Relaxed structures: Ga4Al2PSb5

In Ga4Al2PSb5, every Ga atom was replaced by B or In. Each began in the structure of Ga4Al2PSb5, and the atoms and the lattice relaxed within its symmetry.

B4Al2PSb5 (P3m1), relaxed in PBEsol (VASP):
{"group": "P3m1", "cell": {"a": 3.777, "c": 19.381}, "sites": [["Al", "1c", "2/3", "1/3", 0.1769], ["Al", "1c", "2/3", "1/3", 0.8136], ["B", "1b", "1/3", "2/3", 0.3525], ["B", "1b", "1/3", "2/3", 0.6663], ["B", "1b", "1/3", "2/3", 0.9908], ["B", "1c", "2/3", "1/3", 0.5085], ["P", "1b", "1/3", "2/3", 0.769], ["Sb", "1b", "1/3", "2/3", 0.1083], ["Sb", "1b", "1/3", "2/3", 0.4706], ["Sb", "1c", "2/3", "1/3", 0.3144], ["Sb", "1c", "2/3", "1/3", 0.6264], ["Sb", "1c", "2/3", "1/3", 0.9524]]}

In4Al2PSb5 (P3m1), held on the lattice of Ga4Al2PSb5, relaxed in r2SCAN (VASP):
{"group": "P3m1", "cell": {"a": 4.252, "c": 21.071}, "sites": [["Al", "1c", "2/3", "1/3", 0.1602], ["Al", "1c", "2/3", "1/3", 0.8235], ["In", "1b", "1/3", "2/3", 0.3314], ["In", "1b", "1/3", "2/3", 0.6853], ["In", "1b", "1/3", "2/3", 0.9951], ["In", "1c", "2/3", "1/3", 0.5079], ["P", "1b", "1/3", "2/3", 0.8027], ["Sb", "1b", "1/3", "2/3", 0.1231], ["Sb", "1b", "1/3", "2/3", 0.4586], ["Sb", "1c", "2/3", "1/3", 0.2816], ["Sb", "1c", "2/3", "1/3", 0.635], ["Sb", "1c", "2/3", "1/3", 0.9452]]}

In4Al2PSb5 (P3m1), held on the lattice of Ga4Al2PSb5, relaxed in PBEsol (VASP):
{"group": "P3m1", "cell": {"a": 4.241, "c": 20.977}, "sites": [["Al", "1c", "2/3", "1/3", 0.1597], ["Al", "1c", "2/3", "1/3", 0.8218], ["In", "1b", "1/3", "2/3", 0.3316], ["In", "1b", "1/3", "2/3", 0.6864], ["In", "1b", "1/3", "2/3", 0.9943], ["In", "1c", "2/3", "1/3", 0.5086], ["P", "1b", "1/3", "2/3", 0.804], ["Sb", "1b", "1/3", "2/3", 0.1225], ["Sb", "1b", "1/3", "2/3", 0.459], ["Sb", "1c", "2/3", "1/3", 0.2816], ["Sb", "1c", "2/3", "1/3", 0.6359], ["Sb", "1c", "2/3", "1/3", 0.9443]]}
